Relaxed structures: Fe3NiB2

In Fe3NiB2, every Ni atom was replaced by Mn, Co, Pd or Pt. Each began in the structure of Fe3NiB2, and the atoms and the lattice relaxed within its symmetry.

Fe3MnB2 (Fmm2), spin-polarized, relaxed in PBEsol (VASP):
{"group": "Fmm2", "cell": {"a": 4.12, "b": 7.1, "c": 7.048}, "sites": [["B", "8b", 0.25, 0.25, 0.2505], ["Fe", "4a", 0, 0, 0.3359], ["Fe", "8c", 0, 0.1646, 0.0005], ["Mn", "4a", 0, 0, 0.6621]]}

Fe3CoB2 (Fmm2), spin-polarized, relaxed in PBEsol (VASP):
{"group": "Fmm2", "cell": {"a": 4.151, "b": 6.997, "c": 7.07}, "sites": [["B", "8b", 0.25, 0.25, 0.251], ["Co", "4a", 0, 0, 0.3334], ["Fe", "4a", 0, 0, 0.6635], ["Fe", "8c", 0, 0.1647, 0.0006]]}

Fe3PtB2 (Fmm2), held on the lattice of Fe3NiB2, spin-polarized, relaxed in PBEsol (VASP):
{"group": "Fmm2", "cell": {"a": 4.164, "b": 7.036, "c": 7.094}, "sites": [["B", "8b", 0.25, 0.25, 0.2441], ["Fe", "4a", 0, 0, 0.6697], ["Fe", "8c", 0, 0.1652, 0.0006], ["Pt", "4a", 0, 0, 0.3408]]}
